Relaxed structures: Cs2TeBr6

In Cs2TeBr6, one Br atom in 24 was replaced by S, Cl or I. All runs used one cell of 36 atoms, in which the atoms and the lattice relaxed.

Cs2TeBr6 (Fm-3m), relaxed in HSE06 (VASP):
{"group": "Fm-3m", "cell": {"a": 11.183}, "sites": [["Br", "24e", 0, 0, 0.2418], ["Cs", "8c", 0.25, 0.25, 0.25], ["Te", "4a", 0, 0, 0]]}

Cs2TeBr6 (Fm-3m), relaxed in vdW-DF2 (VASP):
{"group": "Fm-3m", "cell": {"a": 11.251}, "sites": [["Br", "24e", 0, 0, 0.2505], ["Cs", "8c", 0.25, 0.25, 0.25], ["Te", "4a", 0, 0, 0]]}

Cl substituting for Br in Cs2TeBr6 (Fm-3m), 1 in 24, relaxed in HSE06 (VASP):
{"group": "P4mm", "cell": {"a": 11.164, "c": 11.177}, "sites": [["Br", "1a", 0, 0, 0.242], ["Br", "1a", 0, 0, 0.7583], ["Br", "1b", 0.5, 0.5, 0.7594], ["Br", "2c", 0, 0.5, 0.2579], ["Br", "2c", 0, 0.5, 0.7416], ["Br", "4e", 0, 0.2422, 0.0004], ["Br", "4e", 0, 0.2579, 0.4997], ["Br", "4f", 0.2424, 0.5, 0.4992], ["Br", "4f", 0.2578, 0.5, 0.0027], ["Cl", "1b", 0.5, 0.5, 0.2287], ["Cs", "4d", 0.25, 0.25, 0.7505], ["Cs", "4d", 0.2515, 0.2515, 0.2503], ["Te", "1a", 0, 0, 0.0005], ["Te", "1b", 0.5, 0.5, 0.0019], ["Te", "2c", 0, 0.5, 0.4995]]}

Cl substituting for Br in Cs2TeBr6 (Fm-3m), 1 in 24, relaxed in PBEsol (VASP):
{"group": "P4mm", "cell": {"a": 10.849, "c": 10.858}, "sites": [["Br", "1a", 0, 0, 0.2496], ["Br", "1a", 0, 0, 0.751], ["Br", "1b", 0.5, 0.5, 0.7522], ["Br", "2c", 0, 0.5, 0.2505], ["Br", "2c", 0, 0.5, 0.7492], ["Br", "4e", 0, 0.2496, 0.0005], ["Br", "4e", 0, 0.2505, 0.4998], ["Br", "4f", 0.2498, 0.5, 0.4996], ["Br", "4f", 0.2505, 0.5, 0.002], ["Cl", "1b", 0.5, 0.5, 0.2363], ["Cs", "4d", 0.25, 0.25, 0.7504], ["Cs", "4d", 0.2515, 0.2515, 0.2503], ["Te", "1a", 0, 0, 0.0006], ["Te", "1b", 0.5, 0.5, 0.0016], ["Te", "2c", 0, 0.5, 0.4997]]}

Cl substituting for Br in Cs2TeBr6 (Fm-3m), 1 in 24, relaxed in vdW-DF2 (VASP):
{"group": "P4mm", "cell": {"a": 11.223, "c": 11.23}, "sites": [["Br", "1a", 0, 0, 0.2512], ["Br", "1a", 0, 0, 0.7496], ["Br", "1b", 0.5, 0.5, 0.7518], ["Br", "2c", 0, 0.5, 0.2492], ["Br", "2c", 0, 0.5, 0.7507], ["Br", "4e", 0, 0.2491, 0.4998], ["Br", "4e", 0, 0.251, 0.0007], ["Br", "4f", 0.2492, 0.5, 0.0016], ["Br", "4f", 0.2515, 0.5, 0.4992], ["Cl", "1b", 0.5, 0.5, 0.2384], ["Cs", "4d", 0.2496, 0.2496, 0.7502], ["Cs", "4d", 0.2526, 0.2526, 0.2503], ["Te", "1a", 0, 0, 0.0011], ["Te", "1b", 0.5, 0.5, 0.0016], ["Te", "2c", 0, 0.5, 0.4997]]}

I substituting for Br in Cs2TeBr6 (Fm-3m), 1 in 24, relaxed in HSE06 (VASP):
{"group": "P4mm", "cell": {"a": 11.236, "c": 11.205}, "sites": [["Br", "1a", 0, 0, 0.2412], ["Br", "1a", 0, 0, 0.7584], ["Br", "1b", 0.5, 0.5, 0.7539], ["Br", "2c", 0, 0.5, 0.2594], ["Br", "2c", 0, 0.5, 0.7421], ["Br", "4e", 0, 0.2407, 0.999], ["Br", "4e", 0, 0.2591, 0.5009], ["Br", "4f", 0.2403, 0.5, 0.502], ["Br", "4f", 0.2591, 0.5, 0.9963], ["Cs", "4d", 0.2457, 0.2457, 0.2498], ["Cs", "4d", 0.2512, 0.2512, 0.7497], ["I", "1b", 0.5, 0.5, 0.2555], ["Te", "1a", 0, 0, 0.9985], ["Te", "1b", 0.5, 0.5, 0.9966], ["Te", "2c", 0, 0.5, 0.5012]]}

I substituting for Br in Cs2TeBr6 (Fm-3m), 1 in 24, relaxed in PBEsol (VASP):
{"group": "P4mm", "cell": {"a": 10.917, "c": 10.905}, "sites": [["Br", "1a", 0, 0, 0.2482], ["Br", "1a", 0, 0, 0.7511], ["Br", "1b", 0.5, 0.5, 0.7466], ["Br", "2c", 0, 0.5, 0.2523], ["Br", "2c", 0, 0.5, 0.7494], ["Br", "4e", 0, 0.2482, 0.9992], ["Br", "4e", 0, 0.2517, 0.5009], ["Br", "4f", 0.2477, 0.5, 0.5019], ["Br", "4f", 0.2516, 0.5, 0.9967], ["Cs", "4d", 0.246, 0.246, 0.2494], ["Cs", "4d", 0.2508, 0.2508, 0.7496], ["I", "1b", 0.5, 0.5, 0.2621], ["Te", "1a", 0, 0, 0.9987], ["Te", "1b", 0.5, 0.5, 0.9964], ["Te", "2c", 0, 0.5, 0.5013]]}

I substituting for Br in Cs2TeBr6 (Fm-3m), 1 in 24, relaxed in vdW-DF2 (VASP):
{"group": "P4mm", "cell": {"a": 11.289, "c": 11.293}, "sites": [["Br", "1a", 0, 0, 0.2491], ["Br", "1a", 0, 0, 0.7494], ["Br", "1b", 0.5, 0.5, 0.7442], ["Br", "2c", 0, 0.5, 0.2511], ["Br", "2c", 0, 0.5, 0.7508], ["Br", "4e", 0, 0.2498, 0.9987], ["Br", "4e", 0, 0.25, 0.5012], ["Br", "4f", 0.2488, 0.5, 0.5031], ["Br", "4f", 0.2498, 0.5, 0.9969], ["Cs", "4d", 0.2455, 0.2455, 0.2489], ["Cs", "4d", 0.2508, 0.2508, 0.7496], ["I", "1b", 0.5, 0.5, 0.2618], ["Te", "1a", 0, 0, 0.9979], ["Te", "1b", 0.5, 0.5, 0.9964], ["Te", "2c", 0, 0.5, 0.5017]]}
